Relaxed structures: Hf4SnSe8Te2

In Hf4SnSe8Te2, every Sn atom was replaced by Ti, Zr, W or Pb. Each began in the structure of Hf4SnSe8Te2, and the atoms and the lattice relaxed within its symmetry.

Hf4SnSe8Te2 (P3m1), relaxed in rev-vdW-DF2 (VASP):
{"group": "P3m1", "cell": {"a": 3.793, "c": 31.522}, "sites": [["Hf", "1a", 0, 0, 0.2011], ["Hf", "1a", 0, 0, 0.3954], ["Hf", "1a", 0, 0, 0.588], ["Hf", "1a", 0, 0, 0.8106], ["Se", "1b", "1/3", "2/3", 0.0562], ["Se", "1b", "1/3", "2/3", 0.2506], ["Se", "1b", "1/3", "2/3", 0.4449], ["Se", "1b", "1/3", "2/3", 0.8585], ["Se", "1c", "2/3", "1/3", 0.1518], ["Se", "1c", "2/3", "1/3", 0.3461], ["Se", "1c", "2/3", "1/3", 0.5402], ["Se", "1c", "2/3", "1/3", 0.9533], ["Sn", "1a", 0, 0, 0.0048], ["Te", "1b", "1/3", "2/3", 0.6477], ["Te", "1c", "2/3", "1/3", 0.7508]]}

Hf4TiSe8Te2 (P3m1), relaxed in rev-vdW-DF2 (VASP):
{"group": "P3m1", "cell": {"a": 3.727, "c": 31.353}, "sites": [["Hf", "1a", 0, 0, 0.1969], ["Hf", "1a", 0, 0, 0.3936], ["Hf", "1a", 0, 0, 0.5887], ["Hf", "1a", 0, 0, 0.8155], ["Se", "1b", "1/3", "2/3", 0.0519], ["Se", "1b", "1/3", "2/3", 0.2475], ["Se", "1b", "1/3", "2/3", 0.4443], ["Se", "1b", "1/3", "2/3", 0.8646], ["Se", "1c", "2/3", "1/3", 0.1464], ["Se", "1c", "2/3", "1/3", 0.3431], ["Se", "1c", "2/3", "1/3", 0.5395], ["Se", "1c", "2/3", "1/3", 0.9586], ["Te", "1b", "1/3", "2/3", 0.6498], ["Te", "1c", "2/3", "1/3", 0.7543], ["Ti", "1a", 0, 0, 0.0055]]}

Hf4ZrSe8Te2 (P3m1), relaxed in rev-vdW-DF2 (VASP):
{"group": "P3m1", "cell": {"a": 3.773, "c": 31.476}, "sites": [["Hf", "1a", 0, 0, 0.2], ["Hf", "1a", 0, 0, 0.3949], ["Hf", "1a", 0, 0, 0.5882], ["Hf", "1a", 0, 0, 0.8118], ["Se", "1b", "1/3", "2/3", 0.0556], ["Se", "1b", "1/3", "2/3", 0.2497], ["Se", "1b", "1/3", "2/3", 0.4447], ["Se", "1b", "1/3", "2/3", 0.86], ["Se", "1c", "2/3", "1/3", 0.1503], ["Se", "1c", "2/3", "1/3", 0.3452], ["Se", "1c", "2/3", "1/3", 0.54], ["Se", "1c", "2/3", "1/3", 0.9544], ["Te", "1b", "1/3", "2/3", 0.6483], ["Te", "1c", "2/3", "1/3", 0.7517], ["Zr", "1a", 0, 0, 0.0051]]}

Hf4WSe8Te2 (P3m1), unstable to distortion according to a learned potential, relaxed in rev-vdW-DF2 (VASP):
{"group": "P3m1", "cell": {"a": 3.692, "c": 31.461}, "sites": [["Hf", "1a", 0, 0, 0.1966], ["Hf", "1a", 0, 0, 0.3933], ["Hf", "1a", 0, 0, 0.5885], ["Hf", "1a", 0, 0, 0.8159], ["Se", "1b", "1/3", "2/3", 0.0534], ["Se", "1b", "1/3", "2/3", 0.2474], ["Se", "1b", "1/3", "2/3", 0.4443], ["Se", "1b", "1/3", "2/3", 0.8656], ["Se", "1c", "2/3", "1/3", 0.1456], ["Se", "1c", "2/3", "1/3", 0.3425], ["Se", "1c", "2/3", "1/3", 0.539], ["Se", "1c", "2/3", "1/3", 0.9578], ["Te", "1b", "1/3", "2/3", 0.6499], ["Te", "1c", "2/3", "1/3", 0.7546], ["W", "1a", 0, 0, 0.0056]]}

Hf4PbSe8Te2 (P3m1), relaxed in rev-vdW-DF2 (VASP) (doubtful: two programs disagree under rev-vdW-DF2):
{"group": "P3m1", "cell": {"a": 3.814, "c": 31.623}, "sites": [["Hf", "1a", 0, 0, 0.2031], ["Hf", "1a", 0, 0, 0.3959], ["Hf", "1a", 0, 0, 0.5874], ["Hf", "1a", 0, 0, 0.8087], ["Pb", "1a", 0, 0, 0.0049], ["Se", "1b", "1/3", "2/3", 0.06], ["Se", "1b", "1/3", "2/3", 0.2521], ["Se", "1b", "1/3", "2/3", 0.445], ["Se", "1b", "1/3", "2/3", 0.856], ["Se", "1c", "2/3", "1/3", 0.1542], ["Se", "1c", "2/3", "1/3", 0.3472], ["Se", "1c", "2/3", "1/3", 0.5401], ["Se", "1c", "2/3", "1/3", 0.9495], ["Te", "1b", "1/3", "2/3", 0.6466], ["Te", "1c", "2/3", "1/3", 0.7493]]}
